Relaxed structures: VFePtPd

One point defect at a time was put into VFePtPd: Fe-on-Pd antisite; Pt vacancy. The perfect cell has 32 atoms. Its lattice was held, and the atoms relaxed.

A neutral Fe-on-Pd antisite in VFePtPd (I-4m2), 32-atom cell, spin-polarized, relaxed in r2SCAN (doubtful):
{"group": "P-4m2", "cell": {"a": 7.62, "c": 7.754}, "sites": [["Fe", "1d", 0, 0, 0.5], ["Fe", "4j", 0, 0.2539, 0.7501], ["Fe", "4k", 0.2466, 0.5, 0.2494], ["Pd", "1c", 0.5, 0.5, 0.5], ["Pd", "2g", 0, 0.5, 0.4968], ["Pd", "4h", 0.2493, 0.2493, 0], ["Pt", "4j", 0, 0.2406, 0.2526], ["Pt", "4k", 0.2519, 0.5, 0.7494], ["V", "1a", 0, 0, 0], ["V", "1b", 0.5, 0.5, 0], ["V", "2g", 0, 0.5, 0.9938], ["V", "4i", 0.2476, 0.2476, 0.5]]}

A neutral Fe-on-Pd antisite in VFePtPd (I-4m2), 32-atom cell, spin-polarized, relaxed in PBEsol (doubtful):
{"group": "P-4m2", "cell": {"a": 7.533, "c": 7.572}, "sites": [["Fe", "1d", 0, 0, 0.5], ["Fe", "4j", 0, 0.2494, 0.746], ["Fe", "4k", 0.2481, 0.5, 0.2485], ["Pd", "1c", 0.5, 0.5, 0.5], ["Pd", "2g", 0, 0.5, 0.4979], ["Pd", "4h", 0.2487, 0.2487, 0], ["Pt", "4j", 0, 0.2432, 0.2527], ["Pt", "4k", 0.2508, 0.5, 0.7499], ["V", "1a", 0, 0, 0], ["V", "1b", 0.5, 0.5, 0], ["V", "2g", 0, 0.5, 0.9942], ["V", "4i", 0.2456, 0.2456, 0.5]]}

A neutral Pt vacancy in VFePtPd (I-4m2), 32-atom cell, spin-polarized, relaxed in r2SCAN (doubtful):
{"group": "P-4m2", "cell": {"a": 7.62, "c": 7.754}, "sites": [["Fe", "1c", 0.5, 0.5, 0.5], ["Fe", "1d", 0, 0, 0.5], ["Fe", "2g", 0, 0.5, 0.4982], ["Fe", "4h", 0.2525, 0.2525, 0], ["Pd", "4j", 0, 0.2459, 0.2493], ["Pd", "4k", 0.2636, 0.5, 0.7591], ["Pt", "1a", 0, 0, 0], ["Pt", "2g", 0, 0.5, 0.9982], ["Pt", "4i", 0.2507, 0.2507, 0.5], ["V", "4j", 0, 0.2559, 0.7499], ["V", "4k", 0.2398, 0.5, 0.2557]]}

A neutral Pt vacancy in VFePtPd (I-4m2), 32-atom cell, spin-polarized, relaxed in PBEsol (doubtful):
{"group": "P-4m2", "cell": {"a": 7.533, "c": 7.572}, "sites": [["Fe", "1c", 0.5, 0.5, 0.5], ["Fe", "1d", 0, 0, 0.5], ["Fe", "2g", 0, 0.5, 0.4948], ["Fe", "4h", 0.2506, 0.2506, 0], ["Pd", "4j", 0, 0.2457, 0.2496], ["Pd", "4k", 0.2692, 0.5, 0.7624], ["Pt", "1a", 0, 0, 0], ["Pt", "2g", 0, 0.5, 0.9968], ["Pt", "4i", 0.2516, 0.2516, 0.5], ["V", "4j", 0, 0.256, 0.7482], ["V", "4k", 0.2404, 0.5, 0.2552]]}
